Relaxed structures: CdHfP2

In CdHfP2 at 1 GPa, every P atom was replaced by As or Sb. Each began in the structure of CdHfP2, and the atoms and the lattice relaxed at 1 GPa within its symmetry.

CdHfAs2 (R3m), at 1 GPa, relaxed in PBE (VASP):
{"group": "R3m", "cell": {"a": 4.403, "c": 20.043}, "sites": [["As", "3a", 0, 0, 0.3749], ["As", "3a", 0, 0, 0.8684], ["Cd", "3a", 0, 0, 0.0074], ["Hf", "3a", 0, 0, 0.4994]]}

CdHfSb2 (R3m), at 1 GPa, relaxed in PBE (VASP):
{"group": "R3m", "cell": {"a": 4.736, "c": 21.269}, "sites": [["Cd", "3a", 0, 0, 0.9915], ["Hf", "3a", 0, 0, 0.4998], ["Sb", "3a", 0, 0, 0.1313], ["Sb", "3a", 0, 0, 0.6274]]}
